Relaxed structures: Ta2Al

Films of Ta2Al with (001) faces were cut to different thicknesses. Each has the bulk's composition, and bare surfaces. The in-plane lattice was held at the bulk's, and all atoms relaxed.

Ta2Al (I41/amd), relaxed in r2SCAN+SOC:
{"group": "I4_1/amd", "origin": 2, "cell": {"a": 3.972, "c": 26.02}, "sites": [["Al", "8e", 0, 0.25, 0.2929], ["Ta", "8e", 0, 0.25, 0.124], ["Ta", "8e", 0, 0.25, 0.7901]]}

The (001) surface of Ta2Al (I41/amd), 6.5 Å film, relaxed in r2SCAN:
6
Lattice="3.9714 0 0 0 3.9714 0 0 0 17.3917" pbc="T T F"
Al 1.986 1.986 6.54
Ta 0 0 6.599
Ta 1.986 0 8.696
Ta 0 1.986 8.696
Ta 0 0 10.793
Al 1.986 1.986 10.851

The (001) surface of Ta2Al (I41/amd), 6.5 Å film, relaxed in PBEsol:
6
Lattice="3.9529 0 0 0 3.9529 0 0 0 17.3917" pbc="T T F"
Al 1.976 1.976 6.541
Ta 0 0 6.623
Ta 1.976 0 8.696
Ta 0 1.976 8.696
Ta 0 0 10.769
Al 1.976 1.976 10.851

The (001) surface of Ta2Al (I41/amd), 6.5 Å film, relaxed in r2SCAN+SOC:
6
Lattice="3.972 0 0 0 3.972 0 0 0 17.3917" pbc="T T F"
Ta 0 0 6.598
Al 1.986 1.986 6.553
Ta 1.986 0 8.696
Ta 0 1.986 8.696
Ta 0 0 10.793
Al 1.986 1.986 10.839

The (001) surface of Ta2Al (I41/amd), 12.9 Å film, relaxed in r2SCAN:
12
Lattice="3.9714 0 0 0 3.9714 0 0 0 23.8595" pbc="T T F"
Al 1.986 1.986 6.498
Ta 0 0 6.566
Ta 1.986 0 8.638
Ta 0 1.986 8.68
Al 1.986 1.986 10.809
Ta 0 0 10.875
Ta 0 1.986 12.984
Al 1.986 0 13.051
Ta 0 0 15.18
Ta 1.986 1.986 15.222
Ta 0 1.986 17.293
Al 1.986 0 17.362

The (001) surface of Ta2Al (I41/amd), 12.9 Å film, relaxed in PBEsol:
12
Lattice="3.9529 0 0 0 3.9529 0 0 0 23.8595" pbc="T T F"
Al 1.976 1.976 6.515
Ta 0 0 6.615
Ta 1.976 0 8.66
Ta 0 1.976 8.701
Al 1.976 1.976 10.817
Ta 0 0 10.882
Al 1.976 0 13.042
Ta 0 1.976 12.978
Ta 0 0 15.159
Ta 1.976 1.976 15.199
Ta 0 1.976 17.245
Al 1.976 0 17.344

The (001) surface of Ta2Al (I41/amd), 12.9 Å film, relaxed in r2SCAN+SOC:
12
Lattice="3.972 0 0 0 3.972 0 0 0 23.8595" pbc="T T F"
Al 1.986 1.986 6.513
Ta 0 0 6.57
Ta 1.986 0 8.642
Ta 0 1.986 8.682
Al 1.986 1.986 10.808
Ta 0 0 10.876
Ta 0 1.986 12.983
Al 1.986 0 13.051
Ta 0 0 15.177
Ta 1.986 1.986 15.217
Al 1.986 0 17.346
Ta 0 1.986 17.29

The (001) surface of Ta2Al (I41/amd), 19.4 Å film, relaxed in r2SCAN:
18
Lattice="3.9714 0 0 0 3.9714 0 0 0 30.3273" pbc="T T F"
Ta 0 0 6.547
Al 1.986 1.986 6.478
Ta 1.986 0 8.619
Ta 0 1.986 8.661
Al 1.986 1.986 10.791
Ta 0 0 10.861
Al 1.986 0 13.021
Ta 0 1.986 12.955
Ta 0 0 15.136
Ta 1.986 1.986 15.192
Al 1.986 0 17.306
Ta 0 1.986 17.372
Al 0 0 19.537
Ta 1.986 1.986 19.467
Ta 1.986 0 21.709
Ta 0 1.986 21.666
Al 0 0 23.849
Ta 1.986 1.986 23.781

The (001) surface of Ta2Al (I41/amd), 19.4 Å film, relaxed in PBEsol:
18
Lattice="3.9529 0 0 0 3.9529 0 0 0 30.3273" pbc="T T F"
Al 1.976 1.976 6.516
Ta 0 0 6.615
Ta 1.976 0 8.662
Ta 0 1.976 8.702
Al 1.976 1.976 10.819
Ta 0 0 10.886
Al 1.976 0 13.036
Ta 0 1.976 12.971
Ta 0 0 15.137
Ta 1.976 1.976 15.19
Al 1.976 0 17.291
Ta 0 1.976 17.356
Ta 1.976 1.976 19.441
Al 0 0 19.508
Ta 0 1.976 21.626
Ta 1.976 0 21.666
Ta 1.976 1.976 23.713
Al 0 0 23.811

The (001) surface of Ta2Al (I41/amd), 19.4 Å film, relaxed in r2SCAN+SOC:
18
Lattice="3.972 0 0 0 3.972 0 0 0 30.3273" pbc="T T F"
Al 1.986 1.986 6.496
Ta 0 0 6.551
Ta 1.986 0 8.626
Ta 0 1.986 8.666
Al 1.986 1.986 10.793
Ta 0 0 10.864
Al 1.986 0 13.025
Ta 0 1.986 12.96
Ta 0 0 15.137
Ta 1.986 1.986 15.191
Al 1.986 0 17.302
Ta 0 1.986 17.368
Al 0 0 19.535
Ta 1.986 1.986 19.463
Ta 1.986 0 21.701
Ta 0 1.986 21.662
Al 0 0 23.831
Ta 1.986 1.986 23.776
